Orthorhombic Hf3Zr5In2Bi2 from first principles

This crystal was modelled from Hf4InBi (Cmmm) by replacing 62.5% of the Hf by Zr in an ordered pattern.

VASP relaxed the cell in r2SCAN, with PBE PAW potentials (Zr_sv, In_d, Hf_pv, Bi_d), a 450 eV cutoff, Gaussian smearing of 0.1 eV. That geometry also served for vdW-DF3-opt1 (Quantum ESPRESSO). A copy was also relaxed with PBEsol (VASP) and the machine-learned potential SevenNet-0.

Computing times, on virtual CPUs of a shared Intel Xeon server
Method | k-points | One run
r2SCAN (VASP) | 7×7×7 | not given
PBEsol (VASP) | 7×7×7 | not given
vdW-DF3-opt1 (Quantum ESPRESSO) | 7×7×7 | 8.8 min on 8 CPUs
SevenNet-0 | n/a | under 1 s on 1 CPU
One run is the wall time to compute the 12-atom cell from scratch, at fixed geometry with those k-points, plus any analysis of its bands, orbitals and charges, which differs between methods.

vdW-DF3-opt1 is a nonlocal van der Waals functional of the third generation, whose exchange and kernel were fitted together to molecular dimers. The density of states is a broadened average over interpolated bands, and can be 20% or more from the value at the Fermi level itself.

data_Hf3Zr5In2Bi2
_symmetry_space_group_name_H-M 'Imm2'
_symmetry_Int_Tables_number 44
_cell_length_a 5.261
_cell_length_b 10.514
_cell_length_c 9.859
_cell_angle_alpha 90
_cell_angle_beta 90
_cell_angle_gamma 90
loop_
_atom_site_label
_atom_site_fract_x
_atom_site_fract_y
_atom_site_fract_z
In1 0 0.2508 0.0009
Zr1 0 0.2514 0.334
Hf1 0 0.2487 0.666
Hf2 0 0.5 0.1625
Zr2 0 0 0.1625
Zr3 0.5 0 0.3362
Zr4 0 0 0.8364
Bi1 0.5 0 0.002
Bi2 0 0 0.4986

At 0 K, SevenNet-0 finds no imaginary vibration in a supercell of 24 atoms.

Property | Method and value
Formation energy (eV/atom) | r2SCAN gives −0.267, PBEsol gives −0.258, SevenNet-0 gives −0.198
Volume per atom (Å³) | r2SCAN gives 22.72, PBEsol gives 22.08, SevenNet-0 gives 23.08
Bulk modulus (GPa) | SevenNet-0 gives 103
Density of states within 0.4 eV of E_F (states/eV per atom) | r2SCAN gives 0.69, PBEsol gives 0.84, vdW-DF3-opt1 gives 0.85

It has no band gap in r2SCAN, and the states at the Fermi level are mainly Zr d and Hf d.